Relaxed structures: In3Ga2P4Sb

In In3Ga2P4Sb, a fraction x of the P atoms was replaced by As. Every composition used one cell of 20 atoms with 8 of these sites, and the atoms and the lattice relaxed.

In3Ga2P4Sb (Cm), relaxed in r2SCAN (VASP):
{"group": "Cm", "cell": {"a": 7.14, "b": 4.141, "c": 17.206, "beta": 97.82}, "sites": [["Ga", "2a", 0.1049, 0.5, 0.8146], ["Ga", "2a", 0.4973, 0.5, 0.9924], ["In", "2a", 0.2083, 0, 0.6247], ["In", "2a", 0.2935, 0.5, 0.3821], ["In", "2a", 0.3937, 0, 0.1819], ["P", "2a", 0.0587, 0.5, 0.6752], ["P", "2a", 0.2449, 0.5, 0.2345], ["P", "2a", 0.344, 0, 0.0324], ["P", "2a", 0.4512, 0.5, 0.8533], ["Sb", "2a", 0.1533, 0, 0.459]]}

In3Ga2P4Sb (Cm), relaxed in PBEsol (VASP):
{"group": "Cm", "cell": {"a": 7.11, "b": 4.12, "c": 17.151, "beta": 97.8}, "sites": [["Ga", "2a", 0.0021, 0, 0.0074], ["Ga", "2a", 0.3946, 0, 0.1848], ["In", "2a", 0.1066, 0.5, 0.8186], ["In", "2a", 0.2069, 0, 0.6185], ["In", "2a", 0.2914, 0.5, 0.375], ["P", "2a", 0.0485, 0, 0.1467], ["P", "2a", 0.1557, 0.5, 0.968], ["P", "2a", 0.2555, 0, 0.7659], ["P", "2a", 0.4411, 0, 0.3245], ["Sb", "2a", 0.3476, 0.5, 0.5406]]}

In6Ga4As3P5Sb2 (Cm), relaxed in PBEsol (VASP):
{"group": "Cm", "cell": {"a": 34.416, "b": 4.168, "c": 7.193, "beta": 94.13}, "sites": [["As", "2a", 0.1633, 0.5, 0.2199], ["As", "2a", 0.3813, 0, 0.1285], ["As", "2a", 0.4841, 0, 0.8279], ["Ga", "2a", 0.0044, 0, 0.0085], ["Ga", "2a", 0.0047, 0.5, 0.4953], ["Ga", "2a", 0.0917, 0.5, 0.1976], ["Ga", "2a", 0.0923, 0, 0.6977], ["In", "2a", 0.1883, 0.5, 0.8873], ["In", "2a", 0.1885, 0, 0.4051], ["In", "2a", 0.3056, 0, 0.1045], ["In", "2a", 0.3101, 0.5, 0.5998], ["In", "2a", 0.4079, 0, 0.7982], ["In", "2a", 0.4104, 0.5, 0.3069], ["P", "2a", 0.0734, 0, 0.0255], ["P", "2a", 0.0737, 0.5, 0.5243], ["P", "2a", 0.1618, 0, 0.7223], ["P", "2a", 0.383, 0.5, 0.6256], ["P", "2a", 0.4847, 0.5, 0.3289], ["Sb", "2a", 0.2703, 0.5, 0.9157], ["Sb", "2a", 0.2705, 0, 0.4306]]}

In6Ga4As5P3Sb2 (Cm), relaxed in PBEsol (VASP):
{"group": "Cm", "cell": {"a": 34.634, "b": 4.203, "c": 7.251, "beta": 94.15}, "sites": [["As", "2a", 0.0158, 0, 0.6706], ["As", "2a", 0.1176, 0.5, 0.8758], ["As", "2a", 0.119, 0, 0.3698], ["As", "2a", 0.3365, 0.5, 0.2816], ["As", "2a", 0.4257, 0.5, 0.9752], ["Ga", "2a", 0.4063, 0, 0.7941], ["Ga", "2a", 0.4075, 0.5, 0.3101], ["Ga", "2a", 0.4951, 0, 0.4926], ["Ga", "2a", 0.4968, 0.5, 0.0053], ["In", "2a", 0.0892, 0.5, 0.1998], ["In", "2a", 0.0916, 0, 0.6944], ["In", "2a", 0.1925, 0.5, 0.9016], ["In", "2a", 0.1944, 0, 0.3948], ["In", "2a", 0.3109, 0.5, 0.6114], ["In", "2a", 0.3124, 0, 0.0954], ["P", "2a", 0.0155, 0.5, 0.1738], ["P", "2a", 0.3371, 0, 0.775], ["P", "2a", 0.4262, 0, 0.475], ["Sb", "2a", 0.2293, 0.5, 0.5807], ["Sb", "2a", 0.2307, 0, 0.073]]}

In3Ga2As3PSb (Cm), relaxed in PBEsol (VASP):
{"group": "Cm", "cell": {"a": 34.763, "b": 4.218, "c": 7.276, "beta": 94.15}, "sites": [["As", "2a", 0.0734, 0, 0.0236], ["As", "2a", 0.163, 0.5, 0.2241], ["As", "2a", 0.1633, 0, 0.7176], ["As", "2a", 0.3818, 0.5, 0.6303], ["As", "2a", 0.3821, 0, 0.1248], ["As", "2a", 0.4841, 0.5, 0.3294], ["Ga", "2a", 0.0026, 0, 0.9939], ["Ga", "2a", 0.0043, 0.5, 0.5085], ["Ga", "2a", 0.0917, 0.5, 0.2058], ["Ga", "2a", 0.0923, 0, 0.6894], ["In", "2a", 0.1885, 0.5, 0.8971], ["In", "2a", 0.191, 0, 0.3951], ["In", "2a", 0.3068, 0.5, 0.606], ["In", "2a", 0.3073, 0, 0.0984], ["In", "2a", 0.4084, 0.5, 0.3047], ["In", "2a", 0.4106, 0, 0.8016], ["P", "2a", 0.073, 0.5, 0.5259], ["P", "2a", 0.484, 0, 0.8267], ["Sb", "2a", 0.2699, 0.5, 0.925], ["Sb", "2a", 0.272, 0, 0.4222]]}

In3Ga2As4Sb (Cm), relaxed in r2SCAN (VASP):
{"group": "Cm", "cell": {"a": 7.36, "b": 4.272, "c": 17.65, "beta": 97.82}, "sites": [["As", "2a", 0.0487, 0, 0.148], ["As", "2a", 0.1551, 0.5, 0.966], ["As", "2a", 0.2539, 0, 0.7618], ["As", "2a", 0.4428, 0, 0.3289], ["Ga", "2a", 0.0021, 0, 0.0069], ["Ga", "2a", 0.3953, 0, 0.1878], ["In", "2a", 0.1053, 0.5, 0.8151], ["In", "2a", 0.2054, 0, 0.6124], ["In", "2a", 0.2937, 0.5, 0.3806], ["Sb", "2a", 0.3478, 0.5, 0.5425]]}

In3Ga2As4Sb (Cm), relaxed in PBEsol (VASP):
{"group": "Cm", "cell": {"a": 7.337, "b": 4.255, "c": 17.6, "beta": 97.82}, "sites": [["As", "2a", 0.0568, 0.5, 0.6712], ["As", "2a", 0.2464, 0.5, 0.238], ["As", "2a", 0.3445, 0, 0.0336], ["As", "2a", 0.4507, 0.5, 0.852], ["Ga", "2a", 0.1042, 0.5, 0.8128], ["Ga", "2a", 0.4976, 0.5, 0.9935], ["In", "2a", 0.2059, 0, 0.6194], ["In", "2a", 0.296, 0.5, 0.3872], ["In", "2a", 0.395, 0, 0.1845], ["Sb", "2a", 0.1528, 0, 0.4577]]}
